Relaxed structures: Ag5Cu

Films of Ag5Cu with (010) faces were cut to different thicknesses. Each has the bulk's composition, and bare surfaces. Indices refer to the conventional cell of the ordered crystal (Cm). On the hexagonal axes of the simpler crystal in which Cu and Ag aren't told apart, (010) is of the type {11-20}. The in-plane lattice was held at the bulk's, and all atoms relaxed.

Ag5Cu (Cm), relaxed in PBEsol:
{"group": "Cm", "cell": {"a": 10.441, "b": 2.863, "c": 6.642, "beta": 106.37}, "sites": [["Ag", "2a", 0.0486, 0, 0.6], ["Ag", "2a", 0.1676, 0.5, 0.329], ["Ag", "2a", 0.2085, 0.5, 0.9355], ["Ag", "2a", 0.3381, 0, 0.6819], ["Ag", "2a", 0.3889, 0, 0.2541], ["Cu", "2a", 0.0007, 0, 0.0002]]}

The (010) surface of Ag5Cu (Cm), 4.2 Å film, relaxed in r2SCAN:
18
Lattice="6.7192 -0.0241 0 -2.9568 10.133 0 0 0 15.8235" pbc="T T F"
Ag 4.598 1.112 6.503
Ag 1.685 1.648 6.504
Ag 1.25 4.517 6.477
Ag -1.879 7.884 6.496
Ag 2.118 8.502 6.517
Cu -1.405 5.14 6.734
Cu 0.032 0.004 7.912
Ag -0.458 2.864 7.912
Ag 3.513 3.392 7.912
Ag 3.116 6.16 7.912
Ag 0.317 6.777 7.912
Ag -0.182 9.604 7.912
Cu -1.405 5.14 9.089
Ag 4.598 1.112 9.32
Ag 1.685 1.648 9.32
Ag 1.25 4.517 9.346
Ag -1.879 7.884 9.327
Ag 2.118 8.502 9.307

The (010) surface of Ag5Cu (Cm), 4.2 Å film, relaxed in PBEsol:
18
Lattice="6.6414 -0.0184 0 -2.9144 10.0236 0 0 0 15.8235" pbc="T T F"
Ag 4.544 1.107 6.517
Ag 1.674 1.634 6.517
Ag 1.248 4.47 6.497
Ag -1.853 7.806 6.515
Ag 2.091 8.409 6.534
Cu -1.389 5.081 6.736
Cu 0.031 0.006 7.912
Ag -0.446 2.83 7.912
Ag 3.475 3.356 7.912
Ag 3.081 6.101 7.912
Ag 0.317 6.704 7.912
Ag -0.168 9.502 7.912
Cu -1.389 5.081 9.088
Ag 4.544 1.107 9.306
Ag 1.674 1.634 9.306
Ag 1.248 4.47 9.326
Ag -1.853 7.806 9.309
Ag 2.091 8.409 9.29

The (010) surface of Ag5Cu (Cm), 5.6 Å film, relaxed in r2SCAN:
24
Lattice="6.7192 -0.0241 0 -2.9568 10.133 0 0 0 17.2353" pbc="T T F"
Ag 4.627 1.087 6.499
Ag 1.662 1.638 6.472
Ag 1.24 4.535 6.488
Ag -1.883 7.907 6.51
Ag 2.119 8.49 6.62
Cu -1.388 5.145 6.893
Ag 3.518 3.382 7.705
Ag 3.117 6.155 7.836
Ag -0.179 9.616 7.832
Cu 0.027 0.011 7.871
Ag -0.446 2.853 7.858
Ag 0.301 6.786 7.892
Ag 1.78 1.719 9.343
Ag 4.595 1.089 9.399
Ag 1.3 4.55 9.403
Cu -1.451 5.078 9.364
Ag -1.925 7.92 9.377
Ag 2.04 8.448 9.531
Cu 0.091 0.079 10.342
Ag 3.597 3.424 10.616
Ag -0.405 2.84 10.726
Ag 3.148 6.154 10.736
Ag -0.238 9.601 10.748
Ag 0.184 6.704 10.763

The (010) surface of Ag5Cu (Cm), 5.6 Å film, relaxed in PBEsol:
24
Lattice="6.6414 -0.0184 0 -2.9144 10.0236 0 0 0 17.2353" pbc="T T F"
Ag 4.564 1.084 6.523
Ag 1.657 1.625 6.495
Ag 1.236 4.485 6.507
Ag -1.854 7.821 6.528
Ag 2.095 8.401 6.629
Cu -1.372 5.087 6.882
Ag 3.48 3.352 7.739
Ag 3.083 6.099 7.85
Cu 0.026 0.012 7.882
Ag -0.435 2.821 7.867
Ag 0.301 6.71 7.901
Ag -0.167 9.51 7.851
Ag 1.758 1.698 9.334
Ag 4.541 1.087 9.386
Ag 1.291 4.498 9.385
Cu -1.431 5.024 9.353
Ag -1.892 7.832 9.368
Ag 2.023 8.364 9.496
Cu 0.085 0.076 10.354
Ag 3.552 3.389 10.607
Ag -0.397 2.81 10.707
Ag 3.107 6.096 10.713
Ag 0.2 6.637 10.74
Ag -0.221 9.497 10.728

The (010) surface of Ag5Cu (Cm), 7.1 Å film, relaxed in r2SCAN:
30
Lattice="6.7192 -0.0241 0 -2.9568 10.133 0 0 0 18.647" pbc="T T F"
Ag 1.254 4.534 6.446
Ag 4.629 1.106 6.478
Ag 1.67 1.637 6.481
Ag -1.878 7.902 6.475
Ag 2.129 8.503 6.52
Cu -1.402 5.14 6.874
Ag -0.445 2.876 7.844
Ag 3.503 3.374 7.804
Ag 3.119 6.165 7.834
Ag -0.161 9.612 7.812
Cu 0.03 0.003 7.935
Ag 0.304 6.777 7.858
Ag 4.63 1.123 9.324
Ag 1.679 1.624 9.324
Ag 1.309 4.542 9.324
Cu 5.197 5.019 9.324
Ag -1.879 7.951 9.324
Ag 2.069 8.47 9.324
Cu 0.03 0.003 10.712
Ag -0.445 2.876 10.803
Ag 3.503 3.374 10.843
Ag 3.119 6.165 10.813
Ag 0.304 6.777 10.789
Ag -0.161 9.612 10.835
Cu -1.402 5.14 11.773
Ag 2.129 8.503 12.128
Ag 4.629 1.106 12.169
Ag 1.67 1.637 12.166
Ag 1.254 4.534 12.201
Ag -1.878 7.902 12.172

The (010) surface of Ag5Cu (Cm), 7.1 Å film, relaxed in PBEsol:
30
Lattice="6.6414 -0.0184 0 -2.9144 10.0236 0 0 0 18.647" pbc="T T F"
Ag 4.569 1.099 6.511
Ag 1.663 1.628 6.512
Ag 1.249 4.482 6.484
Ag -1.853 7.818 6.51
Ag 2.104 8.412 6.551
Cu -1.384 5.082 6.877
Ag 3.468 3.343 7.834
Ag -0.153 9.508 7.839
Cu 0.031 0.006 7.946
Ag -0.436 2.841 7.865
Ag 3.084 6.105 7.857
Ag 0.304 6.703 7.879
Ag 4.571 1.116 9.324
Ag 1.667 1.616 9.324
Ag 1.299 4.491 9.324
Cu 5.153 4.981 9.324
Ag -1.854 7.859 9.324
Ag 2.05 8.382 9.324
Cu 0.031 0.006 10.701
Ag -0.436 2.841 10.782
Ag 3.468 3.343 10.813
Ag 3.084 6.105 10.79
Ag 0.304 6.703 10.768
Ag -0.153 9.508 10.808
Cu -1.384 5.082 11.77
Ag 4.569 1.099 12.136
Ag 1.663 1.628 12.135
Ag -1.853 7.818 12.137
Ag 2.104 8.412 12.096
Ag 1.249 4.482 12.163

The (010) surface of Ag5Cu (Cm), 8.5 Å film, relaxed in r2SCAN:
36
Lattice="6.7192 -0.0241 0 -2.9568 10.133 0 0 0 20.0588" pbc="T T F"
Ag 1.245 4.527 6.438
Ag 4.626 1.109 6.459
Ag 1.66 1.642 6.47
Ag -1.866 7.887 6.456
Ag 2.155 8.518 6.562
Cu -1.385 5.145 6.916
Ag -0.452 2.86 7.83
Ag 3.509 3.375 7.756
Ag 3.12 6.161 7.809
Ag 0.32 6.798 7.845
Ag -0.163 9.613 7.783
Cu 0.025 0.022 7.954
Ag 4.626 1.109 9.317
Ag 1.682 1.631 9.313
Ag 1.306 4.541 9.294
Ag -1.9 7.964 9.289
Cu 5.235 5.033 9.382
Ag 2.048 8.45 9.388
Ag 3.526 3.384 10.67
Ag 3.148 6.176 10.742
Ag 0.203 6.697 10.746
Cu 3.756 10.099 10.677
Ag -0.422 2.898 10.77
Ag -0.172 9.607 10.764
Cu -1.454 5.088 12.105
Ag 4.599 1.094 12.25
Ag 1.798 1.732 12.214
Ag -1.93 7.926 12.229
Ag 1.316 4.546 12.275
Ag 2.031 8.442 12.303
Cu 0.093 0.078 13.143
Ag 3.634 3.452 13.497
Ag -0.387 2.821 13.603
Ag 3.147 6.176 13.6
Ag 0.182 6.708 13.589
Ag -0.233 9.593 13.621

The (010) surface of Ag5Cu (Cm), 8.5 Å film, relaxed in PBEsol:
36
Lattice="6.6414 -0.0184 0 -2.9144 10.0236 0 0 0 20.0588" pbc="T T F"
Ag 4.563 1.102 6.501
Ag 1.658 1.631 6.507
Ag 1.242 4.478 6.481
Ag -1.842 7.807 6.498
Ag 2.125 8.423 6.592
Cu -1.369 5.087 6.915
Ag 3.474 3.345 7.796
Ag 3.087 6.102 7.84
Ag -0.154 9.507 7.82
Ag -0.441 2.826 7.855
Ag 0.317 6.721 7.874
Cu 0.025 0.02 7.961
Ag 4.568 1.104 9.324
Ag 1.671 1.62 9.318
Ag 1.295 4.491 9.303
Ag -1.872 7.872 9.3
Cu 5.184 4.99 9.378
Ag 2.033 8.366 9.387
Ag 3.49 3.354 10.672
Ag 3.11 6.116 10.735
Ag 0.213 6.632 10.741
Cu 3.726 10.002 10.681
Ag -0.415 2.86 10.759
Ag -0.162 9.503 10.756
Cu -1.432 5.032 12.098
Ag 4.544 1.09 12.218
Ag 1.774 1.71 12.185
Ag 1.304 4.495 12.238
Ag -1.898 7.837 12.204
Ag 2.017 8.357 12.263
Cu 0.088 0.075 13.143
Ag 3.582 3.412 13.466
Ag -0.385 2.795 13.561
Ag 3.106 6.113 13.558
Ag 0.201 6.643 13.552
Ag -0.215 9.49 13.578
